Relaxed structures: MnNiSeTe

Superlattices of MnNiSeTe and MnNiSTe were built with (0001) interfaces. Each has n planes of Se and then n of S, and n was varied. Each stands free: its atoms and lattice relaxed, so the two kinds of layer share one in-plane lattice. The two pure crystals are given unstrained, in the same structure.

MnNiSeTe (P3m1), spin-polarized, relaxed in AM05 (Quantum ESPRESSO):
{"group": "P3m1", "cell": {"a": 3.804, "c": 5.59}, "sites": [["Mn", "1a", 0, 0, 0.518], ["Ni", "1a", 0, 0, 0.9855], ["Se", "1c", "2/3", "1/3", 0.7623], ["Te", "1b", "1/3", "2/3", 0.2343]]}

MnNiSeTe (P3m1), spin-polarized, relaxed in LDA (CP2K):
{"group": "P3m1", "cell": {"a": 3.793, "c": 5.551}, "sites": [["Mn", "1a", 0, 0, 0.519], ["Ni", "1a", 0, 0, 0.9851], ["Se", "1c", "2/3", "1/3", 0.7618], ["Te", "1b", "1/3", "2/3", 0.2341]]}

Mn2Ni2SeSTe2 (P3m1), 1 + 1 superlattice, spin-polarized, unstable to distortion according to a learned potential, relaxed in AM05 (Quantum ESPRESSO):
{"group": "P3m1", "cell": {"a": 3.716, "c": 11.339}, "sites": [["Mn", "1b", "1/3", "2/3", 0.267], ["Mn", "1b", "1/3", "2/3", 0.7584], ["Ni", "1b", "1/3", "2/3", 0.4863], ["Ni", "1b", "1/3", "2/3", 0.9914], ["S", "1a", 0, 0, 0.3805], ["Se", "1a", 0, 0, 0.8812], ["Te", "1c", "2/3", "1/3", 0.1208], ["Te", "1c", "2/3", "1/3", 0.6143]]}

Mn2Ni2SeSTe2 (P3m1), 1 + 1 superlattice, spin-polarized, unstable to distortion according to a learned potential, relaxed in LDA (CP2K):
{"group": "P3m1", "cell": {"a": 3.709, "c": 11.222}, "sites": [["Mn", "1b", "1/3", "2/3", 0.2678], ["Mn", "1b", "1/3", "2/3", 0.7586], ["Ni", "1b", "1/3", "2/3", 0.4858], ["Ni", "1b", "1/3", "2/3", 0.9917], ["S", "1a", 0, 0, 0.3798], ["Se", "1a", 0, 0, 0.8812], ["Te", "1c", "2/3", "1/3", 0.1213], ["Te", "1c", "2/3", "1/3", 0.6138]]}

Mn2Ni2SeSTe2 (P3m1), 2 + 2 superlattice, spin-polarized, unstable to distortion according to a learned potential, relaxed in PBE (VASP) (doubtful):
{"group": "P3m1", "cell": {"a": 3.811, "c": 23.245}, "sites": [["Mn", "1b", "1/3", "2/3", 0.1349], ["Mn", "1b", "1/3", "2/3", 0.3819], ["Mn", "1b", "1/3", "2/3", 0.6274], ["Mn", "1b", "1/3", "2/3", 0.8804], ["Ni", "1b", "1/3", "2/3", 0.2464], ["Ni", "1b", "1/3", "2/3", 0.4933], ["Ni", "1b", "1/3", "2/3", 0.7457], ["Ni", "1b", "1/3", "2/3", 0.9987], ["S", "1a", 0, 0, 0.1909], ["S", "1a", 0, 0, 0.4382], ["Se", "1a", 0, 0, 0.6891], ["Se", "1a", 0, 0, 0.9419], ["Te", "1c", "2/3", "1/3", 0.0608], ["Te", "1c", "2/3", "1/3", 0.3078], ["Te", "1c", "2/3", "1/3", 0.5547], ["Te", "1c", "2/3", "1/3", 0.8077]]}

MnNiSTe (P3m1), spin-polarized, relaxed in AM05 (Quantum ESPRESSO):
{"group": "P3m1", "cell": {"a": 3.602, "c": 5.795}, "sites": [["Mn", "1a", 0, 0, 0.5352], ["Ni", "1a", 0, 0, 0.9662], ["S", "1c", "2/3", "1/3", 0.7612], ["Te", "1b", "1/3", "2/3", 0.2374]]}
